Crystal record: Ge2FeTaO6 (P4/mmm)

Ge2FeTaO6 was built from Pb2FeTaO6 (P4/mmm; itself made from PbTiO3 by substitution) by replacing Pb by Ge.

How was it computed?
PBEsol: plane-wave DFT (GPAW), gave the structure
PET-OMat-S: machine-learned potential, relaxed for itself

Computing times, on virtual CPUs of a shared server
Method | k-points | One run
PBEsol (GPAW) | 8×8×4 | 1.7 min on 8 CPUs
PET-OMat-S | n/a | under 1 s on 1 CPU
One run is the wall time to compute the 10-atom cell from scratch, at fixed geometry with those k-points, plus any analysis of its bands, orbitals and charges, which differs between methods.

A machine-learned potential finds that this structure, once disturbed, distorts and gains at least 208 meV per atom. The density of states is a broadened average over interpolated bands, and can be 20% or more from the value at the Fermi level itself. PBEsol often misses the gap of magnetic compounds like this one. The spins were started parallel, and another order may lie lower.

Where are the atoms?
data_Ge2FeTaO6
_symmetry_space_group_name_H-M 'P4/mmm'
_symmetry_Int_Tables_number 123
_cell_length_a 3.889
_cell_length_b 3.889
_cell_length_c 7.667
_cell_angle_alpha 90
_cell_angle_beta 90
_cell_angle_gamma 90
loop_
_atom_site_label
_atom_site_fract_x
_atom_site_fract_y
_atom_site_fract_z
O1 0 0.5 0
O2 0.5 0.5 0.242
O3 0 0.5 0.5
Fe1 0.5 0.5 0
Ta1 0.5 0.5 0.5
Ge1 0 0 0.1945

What is known of its stability?
At 0 K, PET-OMat-S finds it unstable, with imaginary vibration at the zone centre (down to 266i cm⁻¹).

What does the calculation predict?
Property | PBEsol | PET-OMat-S
Formation energy (eV/atom) | −1.522 | n/a
Spin moment per atom (μB) | 0.24 | n/a
Volume per atom (Å³) | 11.59 | 12.43
Density of states at E_F (states/eV per atom) | 0.43 | n/a

It has no band gap in PBEsol, and the states at the Fermi level are mainly Fe d. Local-orbital PBE in the program CP2K has no result, as it didn't converge within the allowed steps.